Relaxed structures: MnO2

Films of MnO2 with (100) faces were cut to different thicknesses. Each has the bulk's composition, and bare surfaces. The in-plane lattice was held at the bulk's, and all atoms relaxed.

The (100) surface of MnO2 (P42/mnm), 4.5 Å film, spin-polarized, not the ground state, relaxed in PBE (Quantum ESPRESSO):
6
Lattice="4.4564 0 0 0 2.8804 0 0 0 16.9613" pbc="T T F"
O 3.04 0 6.51
Mn 2.405 1.44 7.426
O 1.24 0 8.058
O 3.468 1.44 8.903
Mn 0.177 0 9.535
O 0.812 1.44 10.451

The (100) surface of MnO2 (P42/mnm), 6.7 Å film, spin-polarized, not the ground state, relaxed in PBE (Quantum ESPRESSO):
9
Lattice="4.4564 0 0 0 2.8804 0 0 0 19.1886" pbc="T T F"
O 2.882 0 6.473
Mn 2.27 1.44 7.416
O 1.162 0 8.089
O 3.47 1.44 8.818
Mn 0 0 9.594
O 0.987 1.44 10.371
O 3.294 0 11.1
Mn 2.186 1.44 11.773
O 1.574 0 12.715

The (100) surface of MnO2 (P42/mnm), 8.9 Å film, spin-polarized, not the ground state, relaxed in PBE (Quantum ESPRESSO):
12
Lattice="4.4564 0 0 0 2.8804 0 0 0 21.4159" pbc="T T F"
O 2.934 0 6.45
Mn 2.347 1.44 7.403
O 1.233 0 8.08
O 3.54 1.44 8.793
Mn 0.094 0 9.569
O 0.994 1.44 10.372
O 3.222 0 11.043
Mn 2.322 1.44 11.847
O 1.312 0 12.623
O 3.461 1.44 13.336
Mn 0.118 0 14.012
O 0.706 1.44 14.966

The (100) surface of MnO2 (P42/mnm), 11.1 Å film, spin-polarized, not the ground state, relaxed in PBE (Quantum ESPRESSO):
15
Lattice="4.4564 0 0 0 2.8804 0 0 0 23.6432" pbc="T T F"
O 2.86 0 6.443
Mn 2.277 1.44 7.4
O 1.171 0 8.08
O 3.487 1.44 8.778
Mn 0.021 0 9.572
O 0.943 1.44 10.364
O 3.163 0 11.021
Mn 2.228 1.44 11.822
O 1.293 0 12.622
O 3.513 1.44 13.28
Mn 4.435 0 14.071
O 0.969 1.44 14.866
O 3.286 0 15.563
Mn 2.18 1.44 16.243
O 1.596 0 17.2
